Relaxed structures: InGaAl2N4

A uniaxial stress strained InGaAl2N4 along [100]. Positive strain is tensile. Indices refer to the conventional cell of the ordered crystal (Pm). On the hexagonal axes of the simpler crystal in which Ga and In aren't told apart, [100] is of the type <0001>. The atoms and the rest of the lattice relaxed, so that the only stress is the imposed one.

InGaAl2N4 (Pm), relaxed in PBEsol (VASP):
{"group": "Pm", "cell": {"a": 5.253, "b": 3.219, "c": 5.616, "beta": 90.15}, "sites": [["Al", "1a", 0.5022, 0, 0.8281], ["Al", "1b", 0.4993, 0.5, 0.3391], ["Ga", "1b", 0.0022, 0.5, 0.6666], ["In", "1a", 0.999, 0, 0.1642], ["N", "1a", 0.1399, 0, 0.8125], ["N", "1a", 0.5888, 0, 0.165], ["N", "1b", 0.145, 0.5, 0.3569], ["N", "1b", 0.6236, 0.5, 0.6677]]}

InGaAl2N4 (Pm), -0.75% uniaxial strain along [100], relaxed in PBEsol (VASP):
{"group": "Pm", "cell": {"a": 5.214, "b": 3.224, "c": 5.626, "beta": 90.15}, "sites": [["Al", "1a", 0.5028, 0, 0.828], ["Al", "1b", 0.5002, 0.5, 0.3392], ["Ga", "1b", 0.0024, 0.5, 0.6666], ["In", "1a", 0.0006, 0, 0.164], ["N", "1a", 0.139, 0, 0.8122], ["N", "1a", 0.5881, 0, 0.1649], ["N", "1b", 0.1441, 0.5, 0.3572], ["N", "1b", 0.6228, 0.5, 0.6678]]}

InGaAl2N4 (Pm), +0.75% uniaxial strain along [100], relaxed in PBEsol (VASP):
{"group": "Pm", "cell": {"a": 5.292, "b": 3.214, "c": 5.606, "beta": 90.14}, "sites": [["Al", "1a", 0.5016, 0, 0.8281], ["Al", "1b", 0.4985, 0.5, 0.339], ["Ga", "1b", 0.002, 0.5, 0.6665], ["In", "1a", 0.9975, 0, 0.1644], ["N", "1a", 0.1407, 0, 0.8127], ["N", "1a", 0.5895, 0, 0.165], ["N", "1b", 0.1459, 0.5, 0.3567], ["N", "1b", 0.6244, 0.5, 0.6676]]}

InGaAl2N4 (Pm), +1.5% uniaxial strain along [100], relaxed in PBEsol (VASP):
{"group": "Pm", "cell": {"a": 5.332, "b": 3.21, "c": 5.596, "beta": 90.14}, "sites": [["Al", "1a", 0.5011, 0, 0.8281], ["Al", "1b", 0.4976, 0.5, 0.3389], ["Ga", "1b", 0.0019, 0.5, 0.6665], ["In", "1a", 0.996, 0, 0.1646], ["N", "1a", 0.1414, 0, 0.813], ["N", "1a", 0.5901, 0, 0.1651], ["N", "1b", 0.1467, 0.5, 0.3564], ["N", "1b", 0.625, 0.5, 0.6675]]}

InGaAl2N4 (Pm), +1.5% uniaxial strain along [100], other dimensions held, relaxed in PBEsol (VASP):
{"group": "Pm", "cell": {"a": 5.332, "b": 3.219, "c": 5.616, "beta": 90.15}, "sites": [["Al", "1a", 0.5013, 0, 0.8281], ["Al", "1b", 0.4978, 0.5, 0.3389], ["Ga", "1b", 0.0021, 0.5, 0.6664], ["In", "1a", 0.9967, 0, 0.1645], ["N", "1a", 0.1411, 0, 0.813], ["N", "1a", 0.59, 0, 0.1651], ["N", "1b", 0.1463, 0.5, 0.3565], ["N", "1b", 0.6247, 0.5, 0.6674]]}
